Relaxed structures: CrSe2

One point defect at a time was put into strained CrSe2: Cr vacancy; Se vacancy; B interstitial. The perfect cell has 24 atoms. Its lattice was held, and the atoms relaxed.

CrSe2 (P63/mmc), under +1% of biaxial strain in the (0001) plane, relaxed in rev-vdW-DF2 (VASP):
{"group": "P6_3/mmc", "cell": {"a": 3.227, "c": 12.692}, "sites": [["Cr", "2d", "1/3", "2/3", 0.75], ["Se", "4f", "1/3", "2/3", 0.1268]]}

A neutral Cr vacancy in CrSe2 (P63/mmc), under +1% of biaxial strain in the (0001) plane, 24-atom cell, spin-polarized, relaxed in rev-vdW-DF2 (VASP):
{"group": "P-6m2", "cell": {"a": 6.454, "c": 12.692}, "sites": [["Cr", "1d", "1/3", "2/3", 0.5], ["Cr", "3j", 0.1601, 0.3202, 0], ["Cr", "3k", 0.333, 0.1665, 0.5], ["Se", "2h", "1/3", "2/3", 0.1191], ["Se", "2i", "2/3", "1/3", 0.377], ["Se", "6n", 0.1669, 0.3338, 0.3768], ["Se", "6n", 0.3256, 0.1628, 0.1248]]}

A neutral Se vacancy in CrSe2 (P63/mmc), under +1% of biaxial strain in the (0001) plane, 24-atom cell, spin-polarized, relaxed in rev-vdW-DF2 (VASP) (doubtful):
{"group": "P3m1", "cell": {"a": 6.454, "c": 12.692}, "sites": [["Cr", "1a", 0, 0, 0.2492], ["Cr", "1c", "2/3", "1/3", 0.7487], ["Cr", "3d", 0.0005, 0.5003, 0.2498], ["Cr", "3d", 0.182, 0.3639, 0.7544], ["Se", "1a", 0, 0, 0.8539], ["Se", "1c", "2/3", "1/3", 0.1274], ["Se", "1c", "2/3", "1/3", 0.3727], ["Se", "3d", 0.0001, 0.5, 0.6239], ["Se", "3d", 0.1661, 0.3323, 0.3728], ["Se", "3d", 0.1666, 0.3331, 0.1263], ["Se", "3d", 0.5021, 0.0042, 0.8799]]}

A neutral B interstitial in CrSe2 (P63/mmc), under +1% of biaxial strain in the (0001) plane, 24-atom cell, spin-polarized, relaxed in rev-vdW-DF2 (VASP):
{"group": "Amm2", "cell": {"a": 12.692, "b": 6.454, "c": 11.178}, "sites": [["B", "2a", 0, 0, 0.4888], ["Cr", "2a", 0, 0, 0.3146], ["Cr", "2a", 0, 0, 0.8448], ["Cr", "2b", 0.5, 0, 0.1741], ["Cr", "2b", 0.5, 0, 0.6747], ["Cr", "4d", 0, 0.2358, 0.0995], ["Cr", "4e", 0.5, 0.25, 0.9242], ["Se", "4c", 0.1231, 0, 0.6814], ["Se", "4c", 0.1341, 0, 0.1682], ["Se", "4c", 0.3765, 0, 0.8413], ["Se", "4c", 0.377, 0, 0.3409], ["Se", "8f", 0.1212, 0.2455, 0.4241], ["Se", "8f", 0.377, 0.2493, 0.5908]]}
